Relaxed structures: VW7

In VW7, every W atom was replaced by Cr, Nb or Re. Each began in the structure of VW7, and the atoms and the lattice relaxed within its symmetry.

VW7 (P4/mmm), relaxed in PBEsol (our DFT code):
{"group": "P4/mmm", "cell": {"a": 4.424, "c": 6.274}, "sites": [["V", "1a", 0, 0, 0], ["W", "1b", 0, 0, 0.5], ["W", "1c", 0.5, 0.5, 0], ["W", "1d", 0.5, 0.5, 0.5], ["W", "4i", 0, 0.5, 0.247]]}

VW7 (P4/mmm), relaxed in OFR2 (VASP):
{"group": "P4/mmm", "cell": {"a": 4.432, "c": 6.283}, "sites": [["V", "1a", 0, 0, 0], ["W", "1b", 0, 0, 0.5], ["W", "1c", 0.5, 0.5, 0], ["W", "1d", 0.5, 0.5, 0.5], ["W", "4i", 0, 0.5, 0.2471]]}

VW7 (P4/mmm), relaxed in HSE06 (our DFT code):
{"group": "P4/mmm", "cell": {"a": 4.443, "c": 6.275}, "sites": [["V", "1a", 0, 0, 0], ["W", "1b", 0, 0, 0.5], ["W", "1c", 0.5, 0.5, 0], ["W", "1d", 0.5, 0.5, 0.5], ["W", "4i", 0, 0.5, 0.247]]}

VW7 (P4/mmm), relaxed in HSE12 (our DFT code):
{"group": "P4/mmm", "cell": {"a": 4.44, "c": 6.267}, "sites": [["V", "1a", 0, 0, 0], ["W", "1b", 0, 0, 0.5], ["W", "1c", 0.5, 0.5, 0], ["W", "1d", 0.5, 0.5, 0.5], ["W", "4i", 0, 0.5, 0.2469]]}

VCr7 (P4/mmm), relaxed in PBEsol (our DFT code):
{"group": "P4/mmm", "cell": {"a": 3.999, "c": 5.664}, "sites": [["Cr", "1b", 0, 0, 0.5], ["Cr", "1c", 0.5, 0.5, 0], ["Cr", "1d", 0.5, 0.5, 0.5], ["Cr", "4i", 0, 0.5, 0.2521], ["V", "1a", 0, 0, 0]]}

VCr7 (P4/mmm), relaxed in OFR2 (VASP):
{"group": "P4/mmm", "cell": {"a": 3.993, "c": 5.653}, "sites": [["Cr", "1b", 0, 0, 0.5], ["Cr", "1c", 0.5, 0.5, 0], ["Cr", "1d", 0.5, 0.5, 0.5], ["Cr", "4i", 0, 0.5, 0.253], ["V", "1a", 0, 0, 0]]}

VCr7 (P4/mmm), relaxed in HSE06 (our DFT code):
{"group": "P4/mmm", "cell": {"a": 4.0, "c": 5.647}, "sites": [["Cr", "1b", 0, 0, 0.5], ["Cr", "1c", 0.5, 0.5, 0], ["Cr", "1d", 0.5, 0.5, 0.5], ["Cr", "4i", 0, 0.5, 0.2533], ["V", "1a", 0, 0, 0]]}

VCr7 (P4/mmm), relaxed in HSE12 (our DFT code):
{"group": "P4/mmm", "cell": {"a": 3.993, "c": 5.633}, "sites": [["Cr", "1b", 0, 0, 0.5], ["Cr", "1c", 0.5, 0.5, 0], ["Cr", "1d", 0.5, 0.5, 0.5], ["Cr", "4i", 0, 0.5, 0.2535], ["V", "1a", 0, 0, 0]]}

VNb7 (P4/mmm), relaxed in PBEsol (our DFT code):
{"group": "P4/mmm", "cell": {"a": 4.571, "c": 6.501}, "sites": [["Nb", "1b", 0, 0, 0.5], ["Nb", "1c", 0.5, 0.5, 0], ["Nb", "1d", 0.5, 0.5, 0.5], ["Nb", "4i", 0, 0.5, 0.2449], ["V", "1a", 0, 0, 0]]}

VNb7 (P4/mmm), relaxed in OFR2 (VASP):
{"group": "P4/mmm", "cell": {"a": 4.584, "c": 6.525}, "sites": [["Nb", "1b", 0, 0, 0.5], ["Nb", "1c", 0.5, 0.5, 0], ["Nb", "1d", 0.5, 0.5, 0.5], ["Nb", "4i", 0, 0.5, 0.2449], ["V", "1a", 0, 0, 0]]}

VNb7 (P4/mmm), relaxed in HSE06 (our DFT code):
{"group": "P4/mmm", "cell": {"a": 4.601, "c": 6.53}, "sites": [["Nb", "1b", 0, 0, 0.5], ["Nb", "1c", 0.5, 0.5, 0], ["Nb", "1d", 0.5, 0.5, 0.5], ["Nb", "4i", 0, 0.5, 0.2437], ["V", "1a", 0, 0, 0]]}

VNb7 (P4/mmm), relaxed in HSE12 (our DFT code):
{"group": "P4/mmm", "cell": {"a": 4.597, "c": 6.535}, "sites": [["Nb", "1b", 0, 0, 0.5], ["Nb", "1c", 0.5, 0.5, 0], ["Nb", "1d", 0.5, 0.5, 0.5], ["Nb", "4i", 0, 0.5, 0.2431], ["V", "1a", 0, 0, 0]]}

VRe7 (P4/mmm), unstable to distortion according to a learned potential, relaxed in PBEsol (our DFT code):
{"group": "P4/mmm", "cell": {"a": 4.312, "c": 6.205}, "sites": [["Re", "1b", 0, 0, 0.5], ["Re", "1c", 0.5, 0.5, 0], ["Re", "1d", 0.5, 0.5, 0.5], ["Re", "4i", 0, 0.5, 0.2385], ["V", "1a", 0, 0, 0]]}

VRe7 (P4/mmm), unstable to distortion according to a learned potential, relaxed in OFR2 (VASP):
{"group": "P4/mmm", "cell": {"a": 4.315, "c": 6.21}, "sites": [["Re", "1b", 0, 0, 0.5], ["Re", "1c", 0.5, 0.5, 0], ["Re", "1d", 0.5, 0.5, 0.5], ["Re", "4i", 0, 0.5, 0.2382], ["V", "1a", 0, 0, 0]]}

VRe7 (P4/mmm), unstable to distortion according to a learned potential, relaxed in HSE06 (our DFT code):
{"group": "P4/mmm", "cell": {"a": 4.313, "c": 6.206}, "sites": [["Re", "1b", 0, 0, 0.5], ["Re", "1c", 0.5, 0.5, 0], ["Re", "1d", 0.5, 0.5, 0.5], ["Re", "4i", 0, 0.5, 0.2377], ["V", "1a", 0, 0, 0]]}

VRe7 (P4/mmm), unstable to distortion according to a learned potential, relaxed in HSE12 (our DFT code):
{"group": "P4/mmm", "cell": {"a": 4.306, "c": 6.2}, "sites": [["Re", "1b", 0, 0, 0.5], ["Re", "1c", 0.5, 0.5, 0], ["Re", "1d", 0.5, 0.5, 0.5], ["Re", "4i", 0, 0.5, 0.2376], ["V", "1a", 0, 0, 0]]}

VRe7 (P4/mmm), held on the lattice of VW7, relaxed in r2SCAN (our DFT code):
{"group": "P4/mmm", "cell": {"a": 4.447, "c": 6.299}, "sites": [["Re", "1b", 0, 0, 0.5], ["Re", "1c", 0.5, 0.5, 0], ["Re", "1d", 0.5, 0.5, 0.5], ["Re", "4i", 0, 0.5, 0.2393], ["V", "1a", 0, 0, 0]]}

VRe7 (P4/mmm), held on the lattice of VW7, relaxed in PBEsol (our DFT code):
{"group": "P4/mmm", "cell": {"a": 4.424, "c": 6.274}, "sites": [["Re", "1b", 0, 0, 0.5], ["Re", "1c", 0.5, 0.5, 0], ["Re", "1d", 0.5, 0.5, 0.5], ["Re", "4i", 0, 0.5, 0.2387], ["V", "1a", 0, 0, 0]]}

VRe7 (P4/mmm), held on the lattice of VW7, relaxed in OFR2 (VASP):
{"group": "P4/mmm", "cell": {"a": 4.432, "c": 6.283}, "sites": [["Re", "1b", 0, 0, 0.5], ["Re", "1c", 0.5, 0.5, 0], ["Re", "1d", 0.5, 0.5, 0.5], ["Re", "4i", 0, 0.5, 0.2384], ["V", "1a", 0, 0, 0]]}

VRe7 (P4/mmm), held on the lattice of VW7, relaxed in HSE06 (our DFT code):
{"group": "P4/mmm", "cell": {"a": 4.442, "c": 6.276}, "sites": [["Re", "1b", 0, 0, 0.5], ["Re", "1c", 0.5, 0.5, 0], ["Re", "1d", 0.5, 0.5, 0.5], ["Re", "4i", 0, 0.5, 0.2386], ["V", "1a", 0, 0, 0]]}

VRe7 (P4/mmm), held on the lattice of VW7, relaxed in HSE12 (our DFT code):
{"group": "P4/mmm", "cell": {"a": 4.44, "c": 6.267}, "sites": [["Re", "1b", 0, 0, 0.5], ["Re", "1c", 0.5, 0.5, 0], ["Re", "1d", 0.5, 0.5, 0.5], ["Re", "4i", 0, 0.5, 0.2388], ["V", "1a", 0, 0, 0]]}
